Relaxed structures: Ta2NbNi3Al6

One point defect at a time was put into Ta2NbNi3Al6: Al vacancy (site 1 of 6); Nb-on-Al antisite (site 3 of 6); Ta vacancy (next to 7 Al, 5 Ni and 2 Ta). The perfect cell has 36 atoms. Its lattice was held, and the atoms relaxed.

A neutral Ta vacancy (next to 7 Al, 5 Ni and 2 Ta) in Ta2NbNi3Al6 (Cm), 36-atom cell, relaxed in r2SCAN:
35
Lattice="5.0787 -4.3052 0.1843 5.0787 4.3052 0.1843 -4.6132 0 11.8221" pbc="T T T"
Nb 0.123 0 0.022
Al 2.958 0 1.145
Al 7.982 -1.43 1.345
Al 7.982 1.43 1.345
Al 5.56 0 2.378
Al 5.775 -2.945 2.451
Al 5.775 2.945 2.451
Ni 3.799 -1.553 3.091
Ni 3.799 1.553 3.091
Ni 8.899 0 3.283
Ta 6.934 -1.376 4.263
Ta 6.934 1.376 4.263
Al 4.544 0 4.99
Al 4.706 -2.8 5.069
Al 4.706 2.8 5.069
Ni -2.106 0 5.706
Ni 2.672 -1.364 5.816
Ni 2.672 1.364 5.816
Al 1.026 -2.894 6.941
Al 1.026 2.894 6.941
Al 1.021 0 7.063
Ta 3.77 -2.853 7.921
Ta 3.766 0 7.918
Ta 3.77 2.853 7.921
Al -3.304 0 9.155
Al 1.766 -1.441 9.356
Al 1.766 1.441 9.356
Al -0.609 0 9.985
Al 4.457 -1.423 10.173
Al 4.457 1.423 10.173
Ni -2.337 -1.436 10.98
Ni -2.337 1.436 10.98
Ni 2.736 0 11.201
Nb 0.575 -1.458 12
Nb 0.575 1.458 12

A neutral Ta vacancy (next to 7 Al, 5 Ni and 2 Ta) in Ta2NbNi3Al6 (Cm), 36-atom cell, relaxed in PBEsol:
35
Lattice="5.0918 -4.2787 0.2086 5.0918 4.2787 0.2086 -4.567 0 11.7781" pbc="T T T"
Al 2.972 0 1.171
Al 8.02 -1.423 1.394
Al 8.02 1.423 1.394
Al 5.595 0 2.388
Al 5.775 -2.922 2.463
Al 5.775 2.922 2.463
Ni 3.802 -1.52 3.105
Ni 3.802 1.52 3.105
Ni 8.92 0 3.321
Ta 6.953 -1.373 4.278
Ta 6.953 1.373 4.278
Al 4.567 0 5.005
Al 4.721 -2.788 5.078
Al 4.721 2.788 5.078
Ni -2.126 0 5.663
Ni 2.678 -1.348 5.811
Ni 2.678 1.348 5.811
Al 1.041 -2.874 6.95
Al 1.041 2.874 6.95
Al 1.04 0 7.095
Ta 3.782 -2.837 7.892
Ta 3.784 0 7.9
Ta 3.782 2.837 7.892
Al -3.226 0 9.156
Al 1.863 -1.427 9.393
Al 1.863 1.427 9.393
Al -0.533 0 9.932
Al 4.549 -1.419 10.145
Al 4.549 1.419 10.145
Ni -2.244 -1.427 10.979
Ni -2.244 1.427 10.979
Ni 2.852 0 11.228
Nb -4.428 0 11.781
Nb 0.652 -1.446 11.963
Nb 0.652 1.446 11.963
